Relaxed structures: SnGe2SiO8

In SnGe2SiO8, every Sn atom was replaced by Zr, Hf or Pb. Each began in the structure of SnGe2SiO8, and the atoms and the lattice relaxed within its symmetry.

ZrGe2SiO8 (Cmmm), relaxed in PBEsol (VASP):
{"group": "Cmmm", "cell": {"a": 6.218, "b": 6.422, "c": 5.913}, "sites": [["Ge", "4l", 0, 0.5, 0.2626], ["O", "4i", 0, 0.3204, 0], ["O", "4j", 0, 0.2965, 0.5], ["O", "8o", 0.1946, 0, 0.2808], ["Si", "2d", 0, 0, 0.5], ["Zr", "2a", 0, 0, 0]]}

PbGe2SiO8 (Cmmm), unstable to distortion according to a learned potential, relaxed in r2SCAN (VASP):
{"group": "Cmmm", "cell": {"a": 6.251, "b": 6.462, "c": 5.981}, "sites": [["Ge", "4l", 0, 0.5, 0.2654], ["O", "4i", 0, 0.3272, 0], ["O", "4j", 0, 0.2973, 0.5], ["O", "8o", 0.1973, 0, 0.2884], ["Pb", "2a", 0, 0, 0], ["Si", "2d", 0, 0, 0.5]]}

PbGe2SiO8 (Cmmm), held on the lattice of SnGe2SiO8, relaxed in PBEsol (VASP):
{"group": "Cmmm", "cell": {"a": 6.235, "b": 6.347, "c": 5.866}, "sites": [["Ge", "4l", 0, 0.5, 0.2643], ["O", "4i", 0, 0.3258, 0], ["O", "4j", 0, 0.2955, 0.5], ["O", "8o", 0.1986, 0, 0.2868], ["Pb", "2a", 0, 0, 0], ["Si", "2d", 0, 0, 0.5]]}

PbGe2SiO8 (Cmmm), held on the lattice of SnGe2SiO8, relaxed in r2SCAN (VASP):
{"group": "Cmmm", "cell": {"a": 6.225, "b": 6.341, "c": 5.851}, "sites": [["Ge", "4l", 0, 0.5, 0.2647], ["O", "4i", 0, 0.3266, 0], ["O", "4j", 0, 0.2948, 0.5], ["O", "8o", 0.199, 0, 0.2882], ["Pb", "2a", 0, 0, 0], ["Si", "2d", 0, 0, 0.5]]}
